Relaxed structures: Sr2ZnMoO6

Biaxial strain was applied to Sr2ZnMoO6 in the (110) plane. Positive strain is tensile. The atoms and the rest of the lattice relaxed, so that the only stress is the imposed one.

Sr2ZnMoO6 (Fm-3m), +0.75% biaxial strain in the (110) plane, relaxed in PBEsol (VASP):
{"group": "Immm", "cell": {"a": 5.559, "b": 5.636, "c": 7.97}, "sites": [["Mo", "2c", 0, 0, 0.5], ["O", "4i", 0, 0, 0.26], ["O", "8n", 0.2419, 0.2401, 0.5], ["Sr", "4j", 0, 0.5, 0.2501], ["Zn", "2a", 0, 0, 0]]}

Sr2ZnMoO6 (Fm-3m), +1.5% biaxial strain in the (110) plane, relaxed in PBEsol (VASP):
{"group": "Immm", "cell": {"a": 5.526, "b": 5.678, "c": 8.03}, "sites": [["Mo", "2c", 0, 0, 0.5], ["O", "4i", 0, 0, 0.2609], ["O", "8n", 0.2428, 0.2391, 0.5], ["Sr", "4j", 0, 0.5, 0.25], ["Zn", "2a", 0, 0, 0]]}

Sr2ZnMoO6 (Fm-3m), +2.25% biaxial strain in the (110) plane, relaxed in PBEsol (VASP):
{"group": "Immm", "cell": {"a": 5.494, "b": 5.72, "c": 8.089}, "sites": [["Mo", "2c", 0, 0, 0.5], ["O", "4i", 0, 0, 0.2619], ["O", "8n", 0.2437, 0.2382, 0.5], ["Sr", "4j", 0, 0.5, 0.2497], ["Zn", "2a", 0, 0, 0]]}

Sr2ZnMoO6 (Fm-3m), +2.25% biaxial strain in the (110) plane, other dimensions held, relaxed in PBEsol (VASP):
{"group": "Immm", "cell": {"a": 5.594, "b": 5.72, "c": 8.089}, "sites": [["Mo", "2c", 0, 0, 0.5], ["O", "4i", 0, 0, 0.2618], ["O", "8n", 0.2415, 0.2383, 0.5], ["Sr", "4j", 0, 0.5, 0.2495], ["Zn", "2a", 0, 0, 0]]}
